Computed properties of WTiSiGe3 (Cm)

This crystal was derived from WMoSiGe3 (Cm; itself made from MoGe2 by substitution) by replacing Mo by Ti.

Method
r2SCAN: meta-GGA DFT (our DFT code), gave the structure
PBEsol: plane-wave DFT (our DFT code), relaxed for itself

Computing times, on virtual CPUs of a shared Intel Xeon server
Method | k-points | One run
r2SCAN (our DFT code) | 12×12×6 | 2.3 min on 2 CPUs
PBEsol (our DFT code) | 12×12×6 | 3.7 min on 1 CPU
LAK (VASP) | 12×12×6 | not given
HISS+SOC (our DFT code) | 10×10×5 | 7.3 min on 16 CPUs
HSE06 (our DFT code) | 10×10×5 | 2.7 min on 6 CPUs
One run is the wall time to compute the 6-atom cell from scratch, at fixed geometry with those k-points, plus any analysis of its bands, orbitals and charges, which differs between methods.

The plasma energy is the unscreened one, from the bands' slopes on the Fermi surface, which was sampled on a fine grid of its own, and not on the k-mesh. It is not the plasmon's energy, which is shifted by transitions between bands. Among metals that have been measured, Drude fits to optical data mostly come within 10% of such values for simple and noble metals. They are up to about 40% lower for transition metals and their compounds, and lower still for strongly correlated ones. The mean over directions is a root mean square. Spin-orbit coupling can matter with W: in tests on metals with 5d elements, it lowered the plasma energy by 5% typically and 17% at most. The resistivity is only the part that phonons cause in a perfect, ordered crystal, by the Boltzmann equation with harmonic phonons and no thermal expansion. In tests, half of 74 compounds measured 1.1 to 2 times r2SCAN's value, or 1.2 to 2.1 times PBEsol's, in part from their defects. A quarter measured more, carbides often several times as much, and a few about a third less than was computed. Spin-orbit coupling is left out, and can matter with W: in tests with Ta, W, Re, Ir and Pt, leaving it out put the resistivity 4 to 36% low. The mean over directions is the inverse of the mean conductivity, and is near a polycrystal's value.

Properties
Property | r2SCAN | PBEsol
Formation energy (eV/atom) | −0.129 | −0.285
Volume per atom (Å³) | 15.01 | 14.81
Resistivity from phonons at 300 K (mean over directions), in μΩ cm | 14.6 | 13.5
Drude plasma energy (mean over directions), in eV | 4.87 | 4.79

It has no band gap in r2SCAN, and the states at the Fermi level are mainly Ti d and W d. It has none in HISS+SOC or HSE06 either.

Stability
At 0 K, r2SCAN finds no imaginary vibration in a supercell of 192 atoms.

Structure
data_WTiSiGe3
_symmetry_space_group_name_H-M 'Cm'
_symmetry_Int_Tables_number 8
_cell_length_a 8.895
_cell_length_b 3.287
_cell_length_c 6.644
_cell_angle_alpha 90
_cell_angle_beta 112
_cell_angle_gamma 90
loop_
_atom_site_label
_atom_site_fract_x
_atom_site_fract_y
_atom_site_fract_z
Si1 0.6593 0 0.3222
Ge1 0.3352 0 0.6656
Ge2 0.6638 0 0.8339
Ge3 0.337 0 0.1738
Ti1 0.002 0 0.4984
W1 0.0027 0 0.0061